Relaxed structures: MgYHgTl

Films of MgYHgTl with (110) faces were cut to different thicknesses. Each has the bulk's composition, and bare surfaces. The in-plane lattice was held at the bulk's, and all atoms relaxed.

The (110) surface of MgYHgTl (F-43m), 7.6 Å film, relaxed in PBEsol:
12
Lattice="7.1958 0 0 0 5.0882 0 0 0 18.0881" pbc="T T F"
Tl 1.742 0 6.166
Y 3.572 2.544 6.545
Hg 5.366 0 6.61
Mg 0.067 2.544 6.59
Y 0.079 0 9.044
Mg 3.515 0 9.044
Hg 1.854 2.544 9.044
Tl 5.438 2.544 9.044
Hg 5.366 0 11.478
Mg 0.067 2.544 11.498
Y 3.572 2.544 11.543
Tl 1.742 0 11.922

The (110) surface of MgYHgTl (F-43m), 10.2 Å film, relaxed in PBEsol:
16
Lattice="7.1958 0 0 0 5.0882 0 0 0 20.6321" pbc="T T F"
Tl 1.724 0 6.121
Hg 5.404 0 6.548
Mg 0.057 2.544 6.519
Y 3.557 2.544 6.604
Y 0.057 0 9.023
Mg 3.557 0 8.993
Hg 1.81 2.544 9.058
Tl 5.421 2.544 9.053
Tl 1.823 0 11.58
Hg 5.408 0 11.574
Y 3.655 2.544 11.61
Mg 7.155 2.544 11.639
Y 7.155 0 14.028
Mg 3.655 0 14.113
Hg 1.806 2.544 14.084
Tl 5.322 2.544 14.512

The (110) surface of MgYHgTl (F-43m), 12.7 Å film, relaxed in PBEsol:
20
Lattice="7.1958 0 0 0 5.0882 0 0 0 23.1762" pbc="T T F"
Tl 1.741 0 6.192
Hg 5.426 0 6.487
Mg 7.171 2.544 6.488
Y 3.614 2.544 6.599
Y 0.037 0 9.033
Mg 3.572 0 8.985
Hg 1.805 2.544 8.986
Tl 5.424 2.544 9.068
Tl 1.796 0 11.588
Hg 5.391 0 11.588
Mg 0.011 2.544 11.588
Y 3.583 2.544 11.588
Y 0.037 0 14.143
Tl 5.424 2.544 14.108
Mg 3.572 0 14.191
Hg 1.805 2.544 14.19
Y 3.614 2.544 16.577
Hg 5.426 0 16.69
Mg 7.171 2.544 16.688
Tl 1.741 0 16.984

The (110) surface of MgYHgTl (F-43m), 15.3 Å film, relaxed in PBEsol:
24
Lattice="7.1958 0 0 0 5.0882 0 0 0 25.7202" pbc="T T F"
Tl 1.71 0 6.115
Hg 5.423 0 6.522
Mg 0.022 2.544 6.507
Y 3.576 2.544 6.585
Y 0.05 0 9.028
Mg 3.544 0 8.957
Hg 1.807 2.544 9.007
Tl 5.417 2.544 9.051
Hg 5.392 0 11.52
Tl 1.819 0 11.573
Mg 0.019 2.544 11.582
Y 3.6 2.544 11.619
Y 0.003 0 14.101
Mg 3.617 0 14.138
Tl 5.417 2.544 14.147
Hg 1.795 2.544 14.2
Tl 1.819 0 16.669
Hg 5.405 0 16.713
Y 3.648 2.544 16.692
Mg 7.142 2.544 16.763
Y 7.174 0 19.135
Mg 3.62 0 19.213
Hg 1.825 2.544 19.198
Tl 5.308 2.544 19.606
